Computed properties of Ta2HfSnSe8 (C2/m)

Ta2HfSnSe8 was modelled from TaSnSe4 (P2/m; itself made from SnSe2 by substitution) by replacing 50% of the Sn by Hf in an ordered pattern.

Method
We optimised the atoms and lattice with plane-wave r2SCAN+D3(BJ) in our DFT code, keeping the symmetry. For comparison we relaxed it with the hybrid HSE06+D3(BJ) (our DFT code) and rVV10 (our DFT code).

Computing times, on virtual CPUs of a shared Intel Xeon server
Method | k-points | One run
r2SCAN+D3(BJ) (our DFT code) | 6×6×6 | 3.4 min on 2 CPUs
rVV10 (our DFT code) | 6×6×6 | 2.7 min on 2 CPUs
r2SCAN (our DFT code) | 6×6×6 | 2.3 min on 2 CPUs
MS1 (VASP) | 6×6×6 | not given
HISS (our DFT code) | 6×6×6 | 3.3 min on 16 CPUs
HSE06+D3(BJ) (our DFT code) | 6×6×6 | 4.1 min on 16 CPUs
One run is the wall time to compute the 12-atom cell from scratch, at fixed geometry with those k-points, plus any analysis of its bands, orbitals and charges, which differs between methods.

HSE06+D3(BJ) (our DFT code): In tests on layered crystals, this functional made a layer's own lattice about 1% too small, and put the layers about 3% too close. HSE06+D3(BJ) tends to make a metal's bands too wide and its moments too large, so a GGA is often nearer to measurement. The density of states is a broadened average over interpolated bands, and can be 20% or more from the value at the Fermi level itself.

Structure
data_Ta2HfSnSe8
_symmetry_space_group_name_H-M 'C2/m'
_symmetry_Int_Tables_number 12
_cell_length_a 12.201
_cell_length_b 7.4
_cell_length_c 8.877
_cell_angle_alpha 90
_cell_angle_beta 132.33
_cell_angle_gamma 90
loop_
_atom_site_label
_atom_site_fract_x
_atom_site_fract_y
_atom_site_fract_z
Se1 0.044 0 0.8413
Se2 0.4486 0 0.1506
Se3 0.2818 0.2594 0.3169
Hf1 0 0 0.5
Sn1 0 0.5 0.5
Ta1 0.25 0.25 0

Stability
At 0 K, r2SCAN+D3(BJ) finds no imaginary vibration at the zone centre, though rVV10 finds it unstable, with imaginary vibration at the zone centre (down to 31i cm⁻¹).

Properties
Property | r2SCAN+D3(BJ) | HSE06+D3(BJ) | rVV10
Formation energy (eV/atom) | −0.909 | −0.874 | −0.727
Volume per atom (Å³) | 24.68 | 23.00 | 25.51
Bulk modulus (GPa) | n/a | n/a | 35
Density of states within 0.4 eV of E_F (states/eV per atom) | 0.31 | 0.25 | 0.34

It has no band gap in r2SCAN+D3(BJ), and the states at the Fermi level are mainly Ta d and Se p. It has none in HISS or HSE06+D3(BJ) either.